Relaxed structures: NbTe2

In NbTe2, one Nb atom in 9 (site 1 of 2) was replaced by In or Ta. All runs used one cell of 27 atoms, in which the atoms and the lattice relaxed.

NbTe2 (C2/m), relaxed in PBE+D3(BJ) (VASP):
{"group": "C2/m", "cell": {"a": 14.368, "b": 3.6, "c": 9.201, "beta": 109.39}, "sites": [["Nb", "2a", 0, 0, 0], ["Nb", "4i", 0.1368, 0.5, 0.288], ["Te", "4i", 0.0008, 0, 0.6885], ["Te", "4i", 0.1522, 0.5, 0.0064], ["Te", "4i", 0.2014, 0.5, 0.6206]]}

In substituting for Nb (site 1 of 2) in NbTe2 (C2/m), 1 in 9, relaxed in r2SCAN+D3(BJ) (VASP):
{"group": "C2/m", "cell": {"a": 14.789, "b": 11.261, "c": 9.341, "beta": 108.49}, "sites": [["In", "2a", 0, 0, 0], ["Nb", "4g", 0, 0.3627, 0], ["Nb", "4i", 0.1425, 0.5, 0.29], ["Nb", "8j", 0.1424, 0.1893, 0.2963], ["Te", "4i", 0.0207, 0, 0.326], ["Te", "4i", 0.1585, 0.5, 0.01], ["Te", "4i", 0.2153, 0.5, 0.626], ["Te", "8j", 0.0018, 0.3418, 0.3067], ["Te", "8j", 0.1448, 0.1814, 0.0142], ["Te", "8j", 0.2021, 0.1644, 0.6249]]}

In substituting for Nb (site 1 of 2) in NbTe2 (C2/m), 1 in 9, relaxed in PBE+D3(BJ) (VASP):
{"group": "C2/m", "cell": {"a": 14.435, "b": 10.923, "c": 9.166, "beta": 109.16}, "sites": [["In", "2a", 0, 0, 0], ["Nb", "4g", 0, 0.3352, 0], ["Nb", "4i", 0.1366, 0.5, 0.2902], ["Nb", "8j", 0.137, 0.1674, 0.2856], ["Te", "4i", 0.0008, 0, 0.3323], ["Te", "4i", 0.1504, 0.5, 0.0055], ["Te", "4i", 0.2032, 0.5, 0.6251], ["Te", "8j", 0.0006, 0.3339, 0.3125], ["Te", "8j", 0.1588, 0.1764, 0.0039], ["Te", "8j", 0.204, 0.1681, 0.6198]]}

Ta substituting for Nb (site 1 of 2) in NbTe2 (C2/m), 1 in 9, relaxed in r2SCAN+D3(BJ) (VASP):
{"group": "C2/m", "cell": {"a": 14.685, "b": 10.987, "c": 9.405, "beta": 110.44}, "sites": [["Nb", "4g", 0, 0.3344, 0], ["Nb", "4i", 0.1379, 0.5, 0.2892], ["Nb", "8j", 0.1376, 0.1669, 0.2892], ["Ta", "2a", 0, 0, 0], ["Te", "4i", 0.0033, 0, 0.3067], ["Te", "4i", 0.1493, 0.5, 0.0121], ["Te", "4i", 0.2042, 0.5, 0.6191], ["Te", "8j", 0.0034, 0.3337, 0.3075], ["Te", "8j", 0.1483, 0.1664, 0.0118], ["Te", "8j", 0.2039, 0.1667, 0.6193]]}

Ta substituting for Nb (site 1 of 2) in NbTe2 (C2/m), 1 in 9, relaxed in PBE+D3(BJ) (VASP):
{"group": "C2/m", "cell": {"a": 14.387, "b": 10.796, "c": 9.203, "beta": 109.45}, "sites": [["Nb", "4g", 0, 0.3341, 0], ["Nb", "4i", 0.1369, 0.5, 0.2879], ["Nb", "8j", 0.1367, 0.1667, 0.2878], ["Ta", "2a", 0, 0, 0], ["Te", "4i", 0.0008, 0, 0.6887], ["Te", "4i", 0.1524, 0.5, 0.0064], ["Te", "4i", 0.2017, 0.5, 0.6205], ["Te", "8j", 0.0006, 0.3336, 0.6884], ["Te", "8j", 0.1518, 0.1667, 0.0062], ["Te", "8j", 0.2015, 0.1667, 0.6206]]}
